Monoclinic Mg5HgSTe5 from first principles

This crystal was built from Cd5HgSTe5 (Cm; itself made from CdTe by substitution) by replacing Cd by Mg.

How was it computed?
The geometry is from PBEsol (VASP, 450 eV cutoff) under symmetry constraints. Single-point runs followed with the hybrid PBE0@PBE (GPAW). Values from the machine-learned potential PET-OMat-S follow a separate relaxation.

Computing times, on virtual CPUs of a shared server
Method | k-points | One run
PBEsol (VASP) | 6×6×3 | not given
GLLB-SC (GPAW) | 6×6×3 | 4.1 min on 4 CPUs
PBE0@PBE (GPAW) | 3×3×2 | 5.9 min on 4 CPUs
PET-OMat-S | n/a | under 1 s on 1 CPU
One run is the wall time to compute the 12-atom cell from scratch, at fixed geometry with those k-points, plus any analysis of its bands, orbitals and charges, which differs between methods.

Spin-orbit coupling is left out of the properties listed below, though the crystal holds Hg and Te. The formation energy's elemental references include the S8 molecule.

What does the calculation predict?
Band gap (eV): PBEsol gives 1.44, PBE0@PBE gives 2.97
Formation energy (eV/atom): PBEsol gives −0.780, PET-OMat-S gives −0.821
Volume per atom (Å³): PBEsol gives 31.49, PET-OMat-S gives 32.65
Bulk modulus (GPa): PET-OMat-S gives 36

In PBEsol the gap is direct; the valence edge is mainly Te p; the conduction edge is mainly Te s and Hg s. Local-orbital PBE in the program CP2K has no result, as it failed a test of convergence.

What is known of its stability?
At 0 K, PET-OMat-S finds no imaginary vibration in a supercell of 48 atoms.

Where are the atoms?
Monoclinic, Cm (No. 8), with a = 16.472 Å, b = 4.482 Å, c = 10.612 Å, β = 105.3°
S 2a (0.4041, 0, 0.9297)
Mg 2a (0.5439, 0, 0.0938), 2a (0.2896, 0, 0.0417), 2a (0.2215, 0, 0.4397), 2a (0.9442, 0, 0.3933), 2a (0.8878, 0, 0.8109)
Te 2a (0.6863, 0, 0.9908), 2a (0.3477, 0, 0.3121), 2a (0.0658, 0, 0.2546), 2a (0.0058, 0, 0.6627), 2a (0.7427, 0, 0.6006)
Hg 2a (0.6107, 0, 0.7201)